Relaxed structures: VFeCoGa

The Fe and Co atoms of VFeCoGa were arranged in different patterns on the sites that they share. All patterns used one cell of 16 atoms with 8 of these sites, and the atoms and the lattice relaxed.

VFeCoGa (F-43m), spin-polarized, relaxed in r2SCAN (VASP) (doubtful):
{"group": "F-43m", "cell": {"a": 5.705}, "sites": [["Co", "4c", 0.25, 0.25, 0.25], ["Fe", "4d", 0.25, 0.25, 0.75], ["Ga", "4b", 0, 0, 0.5], ["V", "4a", 0, 0, 0]]}

VFeCoGa (P42/mmc), spin-polarized, relaxed in r2SCAN (VASP):
{"group": "P4_2/mmc", "cell": {"a": 4.034, "c": 5.672}, "sites": [["Co", "2e", 0, 0, 0.25], ["Fe", "2f", 0.5, 0.5, 0.25], ["Ga", "2d", 0, 0.5, 0.5], ["V", "2c", 0, 0.5, 0]]}

VFeCoGa (P42/mmc), spin-polarized, relaxed in PBEsol (VASP):
{"group": "P4_2/mmc", "cell": {"a": 4.014, "c": 5.634}, "sites": [["Co", "2e", 0, 0, 0.25], ["Fe", "2f", 0.5, 0.5, 0.25], ["Ga", "2d", 0, 0.5, 0.5], ["V", "2c", 0, 0.5, 0]]}

VFeCoGa (P4222), spin-polarized, relaxed in PBEsol (VASP):
{"group": "P4_222", "cell": {"a": 5.668, "c": 5.653}, "sites": [["Co", "2b", 0.5, 0.5, 0], ["Co", "2c", 0, 0.5, 0], ["Fe", "2a", 0, 0, 0], ["Fe", "2d", 0, 0.5, 0.5], ["Ga", "4o", 0.2531, 0.2531, 0.75], ["V", "4n", 0.2455, 0.2455, 0.25]]}

VFeCoGa (P4/nmm), spin-polarized, relaxed in r2SCAN (VASP) (doubtful):
{"group": "P4/nmm", "origin": 2, "cell": {"a": 4.051, "c": 5.83}, "sites": [["Co", "2b", 0.25, 0.75, 0.5], ["Fe", "2a", 0.25, 0.75, 0], ["Ga", "2c", 0.25, 0.25, 0.7408], ["V", "2c", 0.25, 0.25, 0.2455]]}

VFeCoGa (P4/nmm), spin-polarized, relaxed in PBEsol (VASP):
{"group": "P4/nmm", "origin": 2, "cell": {"a": 3.963, "c": 5.783}, "sites": [["Co", "2b", 0.25, 0.75, 0.5], ["Fe", "2a", 0.25, 0.75, 0], ["Ga", "2c", 0.25, 0.25, 0.744], ["V", "2c", 0.25, 0.25, 0.2404]]}
